PdGaF6 (C2/m)

PdGaF6 was derived from PtInF6 (C2/m) by replacing Pt by Pd, then replacing In by Ga.

r2SCAN+rVV10: meta-GGA DFT (VASP), gave the structure
rev-vdW-DF2: plane-wave DFT (VASP), relaxed for itself

Computing times, on virtual CPUs of a shared Intel Xeon server
Method | k-points | One run
r2SCAN+rVV10 (VASP) | 8×8×7 | 3.3 min on 6 CPUs
rev-vdW-DF2 (VASP) | 8×8×7 | 2.1 min on 8 CPUs
mTASK (VASP) | 8×8×7 | 36 min on 2 CPUs
One run is the wall time to compute the 8-atom cell from scratch, at fixed geometry with those k-points, plus any analysis of its bands, orbitals and charges, which differs between methods.

The density of states is a broadened average over interpolated bands, and can be 20% or more from the value at the Fermi level itself. A review of the runs doubts the density of states, as the average over energy may be far from the value at the Fermi level itself, and can even change the other way.

data_PdGaF6
_symmetry_space_group_name_H-M 'C2/m'
_symmetry_Int_Tables_number 12
_cell_length_a 4.981
_cell_length_b 8.132
_cell_length_c 4.993
_cell_angle_alpha 90
_cell_angle_beta 105.68
_cell_angle_gamma 90
loop_
_atom_site_label
_atom_site_fract_x
_atom_site_fract_y
_atom_site_fract_z
F1 0.2682 0 0.7307
F2 0.2526 0.1548 0.2528
Ga1 0 0.5 0.5
Pd1 0 0 0

Formation energy (eV/atom): r2SCAN+rVV10 gives −2.068, rev-vdW-DF2 gives −1.885
Volume per atom (Å³): r2SCAN+rVV10 gives 12.17, rev-vdW-DF2 gives 12.79
Density of states at E_F (states/eV per atom): r2SCAN+rVV10 gives 0.66, rev-vdW-DF2 gives 0.67

It has no band gap in r2SCAN+rVV10, and the states at the Fermi level are mainly Pd d and F p. The hybrid HSE06 in the program VASP has no result, as it failed a test of convergence. The hybrid sX-LDA in the program VASP has no result, as it failed a test of convergence.